Relaxed structures: Sr5Bi3

In Sr5Bi3, one Sr atom in 20 (14-fold site) was replaced by K, La or Eu. All runs used one cell of 32 atoms, in which the atoms and the lattice relaxed.

Sr5Bi3 (P63/mcm), relaxed in PBEsol:
{"group": "P6_3/mcm", "cell": {"a": 9.636, "c": 7.405}, "sites": [["Bi", "6g", 0, 0.3908, 0.75], ["Sr", "4d", "1/3", "2/3", 0], ["Sr", "6g", 0, 0.2536, 0.25]]}

Sr5Bi3 (P63/mcm), relaxed in HISS:
{"group": "P6_3/mcm", "cell": {"a": 9.709, "c": 7.589}, "sites": [["Bi", "6g", 0, 0.39, 0.75], ["Sr", "4d", "1/3", "2/3", 0], ["Sr", "6g", 0, 0.2547, 0.25]]}

K substituting for Sr (14-fold site) in Sr5Bi3 (P63/mcm), 1 in 20, relaxed in PBEsol:
{"group": "P312", "cell": {"a": 9.7, "c": 14.677}, "sites": [["Bi", "6l", 0.0013, 0.3888, 0.3755], ["Bi", "6l", 0.3859, 0.0072, 0.8716], ["K", "1c", "1/3", "2/3", 0], ["Sr", "1d", "1/3", "2/3", 0.5], ["Sr", "1e", "2/3", "1/3", 0], ["Sr", "1f", "2/3", "1/3", 0.5], ["Sr", "2h", "1/3", "2/3", 0.2467], ["Sr", "2i", "2/3", "1/3", 0.2506], ["Sr", "6l", 0.0035, 0.2665, 0.1219], ["Sr", "6l", 0.2577, 0.0005, 0.6256]]}

K substituting for Sr (14-fold site) in Sr5Bi3 (P63/mcm), 1 in 20, relaxed in r2SCAN:
{"group": "P312", "cell": {"a": 9.796, "c": 14.995}, "sites": [["Bi", "6l", 0.0013, 0.3878, 0.3753], ["Bi", "6l", 0.3842, 0.0075, 0.872], ["K", "1c", "1/3", "2/3", 0], ["Sr", "1d", "1/3", "2/3", 0.5], ["Sr", "1e", "2/3", "1/3", 0], ["Sr", "1f", "2/3", "1/3", 0.5], ["Sr", "2h", "1/3", "2/3", 0.2468], ["Sr", "2i", "2/3", "1/3", 0.2504], ["Sr", "6l", 0.0038, 0.2683, 0.1206], ["Sr", "6l", 0.2582, 0.0006, 0.6248]]}

K substituting for Sr (14-fold site) in Sr5Bi3 (P63/mcm), 1 in 20, relaxed in HSE06:
{"group": "P312", "cell": {"a": 9.795, "c": 14.987}, "sites": [["Bi", "6l", 0.0014, 0.3888, 0.3752], ["Bi", "6l", 0.384, 0.0076, 0.8719], ["K", "1c", "1/3", "2/3", 0], ["Sr", "1d", "1/3", "2/3", 0.5], ["Sr", "1e", "2/3", "1/3", 0], ["Sr", "1f", "2/3", "1/3", 0.5], ["Sr", "2h", "1/3", "2/3", 0.2472], ["Sr", "2i", "2/3", "1/3", 0.2506], ["Sr", "6l", 0.0037, 0.2689, 0.121], ["Sr", "6l", 0.2572, 0.0006, 0.6239]]}

K substituting for Sr (14-fold site) in Sr5Bi3 (P63/mcm), 1 in 20, relaxed in HISS:
{"group": "P312", "cell": {"a": 9.775, "c": 15.035}, "sites": [["Bi", "6l", 0.0014, 0.389, 0.3751], ["Bi", "6l", 0.3835, 0.0078, 0.8721], ["K", "1c", "1/3", "2/3", 0], ["Sr", "1d", "1/3", "2/3", 0.5], ["Sr", "1e", "2/3", "1/3", 0], ["Sr", "1f", "2/3", "1/3", 0.5], ["Sr", "2h", "1/3", "2/3", 0.2474], ["Sr", "2i", "2/3", "1/3", 0.2507], ["Sr", "6l", 0.0039, 0.2702, 0.1201], ["Sr", "6l", 0.2572, 0.0006, 0.6228]]}

La substituting for Sr (14-fold site) in Sr5Bi3 (P63/mcm), 1 in 20, relaxed in PBEsol:
{"group": "P312", "cell": {"a": 9.612, "c": 14.808}, "sites": [["Bi", "6l", 0.0059, 0.3973, 0.8785], ["Bi", "6l", 0.3939, 0.0008, 0.3736], ["La", "1c", "1/3", "2/3", 0], ["Sr", "1d", "1/3", "2/3", 0.5], ["Sr", "1e", "2/3", "1/3", 0], ["Sr", "1f", "2/3", "1/3", 0.5], ["Sr", "2h", "1/3", "2/3", 0.2509], ["Sr", "2i", "2/3", "1/3", 0.2496], ["Sr", "6l", 0.0004, 0.2502, 0.6245], ["Sr", "6l", 0.25, 0.0023, 0.1256]]}

La substituting for Sr (14-fold site) in Sr5Bi3 (P63/mcm), 1 in 20, relaxed in r2SCAN:
{"group": "P312", "cell": {"a": 9.693, "c": 15.197}, "sites": [["Bi", "6l", 0.0061, 0.3975, 0.8786], ["Bi", "6l", 0.3937, 0.0008, 0.3737], ["La", "1c", "1/3", "2/3", 0], ["Sr", "1d", "1/3", "2/3", 0.5], ["Sr", "1e", "2/3", "1/3", 0], ["Sr", "1f", "2/3", "1/3", 0.5], ["Sr", "2h", "1/3", "2/3", 0.2516], ["Sr", "2i", "2/3", "1/3", 0.2502], ["Sr", "6l", 0.0004, 0.2497, 0.6238], ["Sr", "6l", 0.2495, 0.0024, 0.1264]]}

La substituting for Sr (14-fold site) in Sr5Bi3 (P63/mcm), 1 in 20, relaxed in HSE06:
{"group": "P312", "cell": {"a": 9.688, "c": 15.187}, "sites": [["Bi", "6l", 0.0067, 0.3984, 0.8789], ["Bi", "6l", 0.3943, 0.0009, 0.3737], ["La", "1c", "1/3", "2/3", 0], ["Sr", "1d", "1/3", "2/3", 0.5], ["Sr", "1e", "2/3", "1/3", 0], ["Sr", "1f", "2/3", "1/3", 0.5], ["Sr", "2h", "1/3", "2/3", 0.2517], ["Sr", "2i", "2/3", "1/3", 0.2501], ["Sr", "6l", 0.0004, 0.2496, 0.6238], ["Sr", "6l", 0.2493, 0.0025, 0.1262]]}

La substituting for Sr (14-fold site) in Sr5Bi3 (P63/mcm), 1 in 20, relaxed in HISS:
{"group": "P312", "cell": {"a": 9.667, "c": 15.246}, "sites": [["Bi", "6l", 0.0067, 0.3984, 0.8788], ["Bi", "6l", 0.3942, 0.001, 0.3737], ["La", "1c", "1/3", "2/3", 0], ["Sr", "1d", "1/3", "2/3", 0.5], ["Sr", "1e", "2/3", "1/3", 0], ["Sr", "1f", "2/3", "1/3", 0.5], ["Sr", "2h", "1/3", "2/3", 0.2518], ["Sr", "2i", "2/3", "1/3", 0.2502], ["Sr", "6l", 0.0004, 0.2498, 0.6236], ["Sr", "6l", 0.2495, 0.0025, 0.1265]]}

Eu substituting for Sr (14-fold site) in Sr5Bi3 (P63/mcm), 1 in 20, spin-polarized, relaxed in PBEsol:
{"group": "P312", "cell": {"a": 9.623, "c": 14.734}, "sites": [["Bi", "6l", 0.0022, 0.3927, 0.8769], ["Bi", "6l", 0.3909, 0.0002, 0.3746], ["Eu", "1c", "1/3", "2/3", 0], ["Sr", "1d", "1/3", "2/3", 0.5], ["Sr", "1e", "2/3", "1/3", 0], ["Sr", "1f", "2/3", "1/3", 0.5], ["Sr", "2h", "1/3", "2/3", 0.2486], ["Sr", "2i", "2/3", "1/3", 0.2492], ["Sr", "6l", 0.0002, 0.2526, 0.625], ["Sr", "6l", 0.2527, 0.0002, 0.1239]]}

Eu substituting for Sr (14-fold site) in Sr5Bi3 (P63/mcm), 1 in 20, spin-polarized, relaxed in r2SCAN (doubtful):
{"group": "P312", "cell": {"a": 9.706, "c": 15.105}, "sites": [["Bi", "6l", 0.0012, 0.3911, 0.8763], ["Bi", "6l", 0.3904, 0.0001, 0.3746], ["Eu", "1c", "1/3", "2/3", 0], ["Sr", "1d", "1/3", "2/3", 0.5], ["Sr", "1e", "2/3", "1/3", 0], ["Sr", "1f", "2/3", "1/3", 0.5], ["Sr", "2h", "1/3", "2/3", 0.249], ["Sr", "2i", "2/3", "1/3", 0.2496], ["Sr", "6l", 0.0001, 0.2522, 0.6253], ["Sr", "6l", 0.2524, 0.0001, 0.1242]]}

Eu substituting for Sr (14-fold site) in Sr5Bi3 (P63/mcm), 1 in 20, spin-polarized, relaxed in HSE06 (doubtful):
{"group": "P312", "cell": {"a": 9.711, "c": 15.07}, "sites": [["Bi", "6l", 0.0007, 0.3913, 0.8755], ["Bi", "6l", 0.3901, 0.0001, 0.375], ["Eu", "1c", "1/3", "2/3", 0], ["Sr", "1d", "1/3", "2/3", 0.5], ["Sr", "1e", "2/3", "1/3", 0], ["Sr", "1f", "2/3", "1/3", 0.5], ["Sr", "2h", "1/3", "2/3", 0.2492], ["Sr", "2i", "2/3", "1/3", 0.2496], ["Sr", "6l", 0.0001, 0.2528, 0.625], ["Sr", "6l", 0.2523, 0, 0.1245]]}

Eu substituting for Sr (14-fold site) in Sr5Bi3 (P63/mcm), 1 in 20, spin-polarized, relaxed in HISS (doubtful):
{"group": "P312", "cell": {"a": 9.694, "c": 15.103}, "sites": [["Bi", "6l", 0.0005, 0.3903, 0.8757], ["Bi", "6l", 0.3901, 0, 0.3748], ["Eu", "1c", "1/3", "2/3", 0], ["Sr", "1d", "1/3", "2/3", 0.5], ["Sr", "1e", "2/3", "1/3", 0], ["Sr", "1f", "2/3", "1/3", 0.5], ["Sr", "2h", "1/3", "2/3", 0.2494], ["Sr", "2i", "2/3", "1/3", 0.2498], ["Sr", "6l", 0, 0.2536, 0.1244], ["Sr", "6l", 0, 0.2533, 0.6253]]}
